Relaxed structures: CaWO4

In CaWO4, one W atom in 4 was replaced by Ti or Ta. All runs used one cell of 24 atoms, in which the atoms and the lattice relaxed.

CaWO4 (C2/c), relaxed in r2SCAN:
{"group": "C2/c", "cell": {"a": 7.414, "b": 11.34, "c": 5.243, "beta": 134.99}, "sites": [["Ca", "4e", 0, 0.375, 0.75], ["O", "8f", 0.1534, 0.211, 0.1622], ["O", "8f", 0.2413, 0.039, 0.6448], ["W", "4e", 0, 0.1249, 0.25]]}

Ti substituting for W in CaWO4 (C2/c), 1 in 4, spin-polarized, relaxed in r2SCAN:
24
Lattice="-2.5474 -2.6296 5.6274 2.5474 2.6296 5.6274 -5.2127 5.3786 0" pbc="T T T"
O -1.332 0.805 1.858
O -3.925 4.552 1.887
Ca -5.183 2.719 2.822
W -2.577 0.03 2.873
Ti -2.636 5.349 3.029
O -1.709 -1.253 3.789
O -3.445 1.313 3.789
O -1.633 4.136 3.887
O -3.638 6.561 3.887
O -0.903 1.279 4.625
O -4.295 4.053 4.62
W -5.133 5.408 5.481
Ca -2.598 2.671 5.602
O -1.098 -0.79 6.546
O -4.055 0.85 6.546
O -1.308 4.538 6.59
O -3.963 6.16 6.59
O -1.274 1.884 7.485
O -3.894 3.516 7.515
Ca -2.577 0.03 8.426
O -3.524 4.015 10.247
O -1.703 1.41 10.252
W -2.686 2.66 11.108
Ca -0.008 0.019 11.23

Ti substituting for W in CaWO4 (C2/c), 1 in 4, spin-polarized, relaxed in PBEsol:
24
Lattice="-2.4127 -2.6085 5.5612 2.4127 2.6085 5.5612 -5.177 5.568 0" pbc="T T T"
Ca 0.012 0.034 0.056
O -1.343 0.863 1.869
O -3.879 4.713 1.875
W -2.501 0.088 2.975
Ti -2.676 5.48 2.991
O -1.505 -1.22 3.783
O -3.497 1.396 3.783
O -1.574 4.244 3.858
O -3.779 6.716 3.858
O -1.005 1.27 4.521
O -4.145 4.198 4.573
W -5.088 5.578 5.325
Ca -2.6 2.75 5.618
O -1.098 -0.742 6.439
O -3.903 0.918 6.439
O -1.368 4.611 6.477
O -3.984 6.35 6.477
O -1.246 1.921 7.43
O -3.886 3.639 7.436
Ca -2.501 0.088 8.287
Ca -2.676 5.48 8.3
O -1.584 1.514 10.082
O -3.62 4.154 10.134
W -2.678 2.774 10.886

Ta substituting for W in CaWO4 (C2/c), 1 in 4, spin-polarized, relaxed in r2SCAN:
24
Lattice="-2.6236 -2.6268 5.6322 2.6236 2.6268 5.6322 -5.2532 5.2596 0" pbc="T T T"
O -3.917 4.38 1.781
O -1.36 0.808 1.859
W -2.625 0.002 2.834
Ca -0.002 2.628 2.847
O -1.813 -1.267 3.803
O -3.438 1.27 3.803
O -1.744 3.966 3.826
O -3.512 6.55 3.826
O -4.411 4.007 4.618
O -0.832 1.232 4.677
Ca -2.617 2.648 5.632
W -5.23 5.245 5.628
W -0.026 5.272 5.628
Ca -2.639 7.868 5.632
O -1.233 -0.831 6.613
O -4.017 0.834 6.613
O -1.251 4.427 6.614
O -4.005 6.089 6.614
O -3.963 3.509 7.413
O -1.266 1.822 7.492
Ta -5.252 2.631 8.44
Ca -2.628 5.258 8.418
O -1.794 1.398 10.309
O -3.469 3.883 10.25

Ta substituting for W in CaWO4 (C2/c), 1 in 4, spin-polarized, relaxed in PBEsol (doubtful: it relaxed to a cell whose proportions differ from the given one's by over 8%):
24
Lattice="-2.6105 -2.6163 5.5829 2.6105 2.6163 5.5829 -5.2319 5.2435 0" pbc="T T T"
O -3.891 4.348 1.745
O -1.348 0.812 1.837
W -2.613 0.003 2.814
Ca -0.003 2.619 2.824
O -1.796 -1.269 3.783
O -3.431 1.274 3.783
O -1.72 3.959 3.808
O -3.517 6.523 3.808
O -0.844 1.222 4.625
O -4.38 3.991 4.56
Ca -2.608 2.644 5.584
W -5.205 5.225 5.579
W -0.033 5.257 5.579
Ca -2.629 7.838 5.584
O -1.233 -0.836 6.566
O -3.993 0.841 6.566
O -1.246 4.393 6.572
O -3.991 6.089 6.572
O -3.956 3.517 7.327
O -1.268 1.809 7.42
Ca -2.619 5.241 8.338
Ta -5.229 2.624 8.366
O -3.468 3.875 10.143
O -1.772 1.399 10.208
